Relaxed structures: ScAg2Zn

Films of ScAg2Zn were cut with (001), (010) or (110) faces. Each has the bulk's composition, and bare surfaces. Indices refer to the conventional cell of the ordered crystal (Cmcm). On the hexagonal axes of the simpler crystal in which Sc and Ag aren't told apart, (001) is of the type {0001}, (010) is of the type {10-10} and (110) is of the type {10-10}. The in-plane lattice was held at the bulk's, and all atoms relaxed.

ScAg2Zn (Cmcm), relaxed in PBEsol (VASP):
{"group": "Cmcm", "cell": {"a": 5.852, "b": 10.22, "c": 4.602}, "sites": [["Ag", "8g", 0.2446, 0.417, 0.75], ["Sc", "4c", 0, 0.1696, 0.75], ["Zn", "4c", 0, 0.3438, 0.25]]}

The (001) surface of ScAg2Zn (Cmcm), 9.2 Å film, relaxed in r2SCAN (VASP):
16
Lattice="5.9821 0.0464 0 -2.9349 5.1016 0 0 0 19.9042" pbc="T T F"
Ag 4.552 0.942 6.432
Ag 3.102 3.462 6.432
Sc 1.584 0.911 6.546
Zn -0.128 3.322 6.505
Sc 1.512 4.265 8.658
Ag 0.045 1.726 8.845
Zn 3.109 1.789 8.791
Ag -1.42 4.273 8.845
Ag 4.467 0.875 11.059
Zn -0.062 3.359 11.114
Ag 3.002 3.422 11.059
Sc 1.535 0.883 11.247
Zn 3.175 1.827 13.399
Sc 1.463 4.237 13.358
Ag -0.055 1.686 13.472
Ag -1.505 4.206 13.472

The (001) surface of ScAg2Zn (Cmcm), 9.2 Å film, relaxed in PBEsol (VASP):
16
Lattice="5.8892 0.0129 0 -2.9177 5.0717 0 0 0 19.9042" pbc="T T F"
Ag 4.442 0.892 6.462
Zn -0.138 3.296 6.534
Ag 3.004 3.392 6.462
Sc 1.514 0.871 6.552
Sc 1.484 4.229 8.685
Ag 0.038 1.717 8.846
Zn 3.041 1.749 8.788
Ag -1.415 4.241 8.846
Ag 4.386 0.843 11.059
Zn -0.069 3.335 11.116
Ag 2.934 3.368 11.059
Sc 1.487 0.856 11.22
Ag -0.032 1.693 13.442
Zn 3.109 1.789 13.37
Ag -1.47 4.193 13.442
Sc 1.457 4.214 13.353

The (010) surface of ScAg2Zn (Cmcm), 10.2 Å film, relaxed in r2SCAN (VASP):
16
Lattice="4.6316 0 0 0 5.8856 0 0 0 21.5328" pbc="T T F"
Sc 3.474 2.943 6.726
Zn 3.474 0 6.921
Ag 1.158 1.382 7.259
Ag 1.158 4.503 7.259
Ag 3.474 1.405 9.219
Ag 3.474 4.48 9.219
Sc 1.158 2.943 9.676
Zn 1.158 0 9.946
Zn 3.474 2.943 11.587
Sc 3.474 0 11.857
Ag 1.158 1.537 12.314
Ag 1.158 4.348 12.314
Ag 3.474 1.56 14.273
Ag 3.474 4.325 14.273
Zn 1.158 2.943 14.611
Sc 1.158 0 14.807

The (010) surface of ScAg2Zn (Cmcm), 10.2 Å film, relaxed in PBEsol (VASP):
16
Lattice="4.6012 0 0 0 5.8511 0 0 0 21.5328" pbc="T T F"
Sc 3.451 2.926 6.778
Zn 3.451 0 6.961
Ag 1.15 1.375 7.311
Ag 1.15 4.476 7.311
Ag 3.451 1.401 9.239
Ag 3.451 4.451 9.239
Sc 1.15 2.926 9.692
Zn 1.15 0 9.947
Zn 3.451 2.926 11.586
Sc 3.451 0 11.841
Ag 1.15 1.525 12.294
Ag 1.15 4.326 12.294
Ag 3.451 1.55 14.222
Ag 3.451 4.301 14.222
Zn 1.15 2.926 14.572
Sc 1.15 0 14.755

The (110) surface of ScAg2Zn (Cmcm), 10.2 Å film, relaxed in r2SCAN (VASP):
16
Lattice="4.6316 0 0 0 5.982 0 0 0 21.4541" pbc="T T F"
Ag 1.158 1.474 6.722
Sc 1.158 4.426 6.773
Ag 3.474 0.036 7.254
Zn 3.474 2.713 7.297
Zn 1.158 0.108 9.125
Ag 1.158 2.858 9.166
Sc 3.474 4.441 9.593
Ag 3.474 1.381 9.953
Ag 1.158 4.569 11.501
Sc 1.158 1.509 11.861
Ag 3.474 3.092 12.288
Zn 3.474 5.842 12.329
Zn 1.158 3.237 14.158
Ag 1.158 5.914 14.2
Sc 3.474 1.525 14.681
Ag 3.474 4.476 14.732

The (110) surface of ScAg2Zn (Cmcm), 10.2 Å film, relaxed in PBEsol (VASP):
16
Lattice="4.6012 0 0 0 5.8892 0 0 0 21.4541" pbc="T T F"
Ag 1.15 1.433 6.766
Sc 1.15 4.347 6.773
Ag 3.451 0.004 7.296
Zn 3.451 2.667 7.346
Zn 1.15 0.083 9.131
Ag 1.15 2.827 9.166
Sc 3.451 4.36 9.632
Ag 3.451 1.358 9.955
Ag 1.15 4.5 11.499
Sc 1.15 1.498 11.822
Ag 3.451 3.031 12.288
Zn 3.451 5.775 12.323
Zn 1.15 3.191 14.109
Ag 1.15 5.854 14.158
Sc 3.451 1.51 14.681
Ag 3.451 4.425 14.688
